Relaxed structures: AlB3N2P2

Hydrostatic pressure was applied to AlB3N2P2. The atoms and the lattice relaxed at each pressure.

AlB3N2P2 (P3m1), unstable to distortion according to a learned potential, relaxed in PBE+D3(BJ) (VASP):
{"group": "P3m1", "cell": {"a": 2.702, "c": 12.284}, "sites": [["Al", "1b", "1/3", "2/3", 0.6748], ["B", "1b", "1/3", "2/3", 0.2282], ["B", "1c", "2/3", "1/3", 0.0608], ["B", "1c", "2/3", "1/3", 0.4738], ["N", "1b", "1/3", "2/3", 0.1023], ["N", "1b", "1/3", "2/3", 0.5063], ["P", "1c", "2/3", "1/3", 0.3063], ["P", "1c", "2/3", "1/3", 0.8976]]}

AlB3N2P2 (P3m1), at 0.5 GPa, relaxed in PBE+D3(BJ) (VASP):
{"group": "P3m1", "cell": {"a": 2.699, "c": 12.248}, "sites": [["Al", "1b", "1/3", "2/3", 0.6758], ["B", "1b", "1/3", "2/3", 0.228], ["B", "1c", "2/3", "1/3", 0.0602], ["B", "1c", "2/3", "1/3", 0.4743], ["N", "1b", "1/3", "2/3", 0.1018], ["N", "1b", "1/3", "2/3", 0.5068], ["P", "1c", "2/3", "1/3", 0.3064], ["P", "1c", "2/3", "1/3", 0.8967]]}

AlB3N2P2 (P3m1), at 1 GPa, relaxed in PBE+D3(BJ) (VASP):
{"group": "P3m1", "cell": {"a": 2.697, "c": 12.216}, "sites": [["Al", "1b", "1/3", "2/3", 0.6767], ["B", "1b", "1/3", "2/3", 0.2278], ["B", "1c", "2/3", "1/3", 0.0597], ["B", "1c", "2/3", "1/3", 0.4748], ["N", "1b", "1/3", "2/3", 0.1013], ["N", "1b", "1/3", "2/3", 0.5073], ["P", "1c", "2/3", "1/3", 0.3065], ["P", "1c", "2/3", "1/3", 0.8959]]}

AlB3N2P2 (P3m1), at 1.5 GPa, relaxed in PBE+D3(BJ) (VASP):
{"group": "P3m1", "cell": {"a": 2.694, "c": 12.188}, "sites": [["Al", "1b", "1/3", "2/3", 0.6775], ["B", "1b", "1/3", "2/3", 0.2276], ["B", "1c", "2/3", "1/3", 0.0592], ["B", "1c", "2/3", "1/3", 0.4753], ["N", "1b", "1/3", "2/3", 0.1009], ["N", "1b", "1/3", "2/3", 0.5078], ["P", "1c", "2/3", "1/3", 0.3066], ["P", "1c", "2/3", "1/3", 0.8951]]}
